Computed properties of Cu2MoO4 (C2/c)

Cu2MoO4 was derived from Zn2WO4 (C2/c) by replacing W by Mo, then replacing Zn by Cu.

The geometry is from r2SCAN (VASP, 520 eV cutoff) under symmetry constraints. Single-point runs followed with G0W0@HSE06 (VASP). Values from PBEsol (VASP) follow a separate relaxation.

Computing times, on virtual CPUs of a shared Intel Xeon server
Method | k-points | One run
r2SCAN (VASP) | 5×5×6 | not given
r2SCAN (GPAW) | 5×5×6 | 17 min on 8 CPUs
PBEsol (VASP) | 5×5×6 | not given
HSE06 (VASP) | 3×3×4 | not given
G0W0@HSE06 (VASP) | 2×2×2 | not given
evGW0@r2SCAN (VASP) | 2×2×2 | not given
PBEsol+DMFT (w2dynamics) | 8×6×6 | not given
One run is the wall time to compute the 14-atom cell from scratch, at fixed geometry with those k-points, plus any analysis of its bands, orbitals and charges, which differs between methods. DMFT's k-points and times are for primitive cells, which can have fewer atoms, and one run covers its bands and all the iterations of its loop.

An atom moved by 1.2 Å as the cell relaxed, so its bonds may not be those that it was built with. The cell's proportions changed by 32% as it relaxed. The G0W0@HSE06 gap is rough, as its basis and k-mesh aren't fully converged.

The crystal is monoclinic (C2/c). Its primitive cell in extended XYZ format, in Å:
14
Lattice="-5.0149 -2.0447 3.4812 5.0149 -2.0447 3.4812 0 5.6699 -0.1196" pbc="T T T"
O -0.526 2.773 4.78
O 0.526 -1.192 2.063
O -0.526 1.643 2.003
O 0.526 -0.062 4.84
O -2.546 0.839 3.834
O 2.546 0.741 3.009
O -2.546 3.576 2.949
O 2.546 -1.996 3.894
Cu 0.812 2.341 0.938
Cu -0.812 -0.761 5.904
Cu 0.812 2.074 5.845
Cu -0.812 -0.493 0.998
Mo 1.524 -0.627 3.451
Mo -1.524 2.208 3.392

Method | Band gap (eV) | Formation energy (eV/atom) | Volume per atom (Å³) | Harmonic-mean electron mass (m_e)
r2SCAN | 0.99 | −1.411 | 13.97 | 0.900
G0W0@HSE06 | 2.20 | n/a | n/a | n/a
PBEsol | 1.07 | −1.291 | 14.15 | 1.033

In r2SCAN the gap is indirect; the valence edge is mainly Cu d; the conduction edge is mainly Mo d and Cu d. The self-consistent evGW0@r2SCAN in the program VASP gives a band gap of 1.89 eV. Dynamical mean-field theory (PBEsol+DMFT in w2dynamics; U = 3.7 eV and J = 0.53 eV on Mo d; a static U of 8 eV on O p) describes the paramagnet at 600 K. Such results depend on U and J, and a gap is typically 0.6 eV off. The paramagnet is an insulator, whose states are 5% Mo d just below the gap and 55% just above. It has a gap of about 0.6 eV and no large unscreened d moment.

At 0 K, the machine-learned potential PET-OMat-S+D3(BJ) finds almost no stiffness against one strain.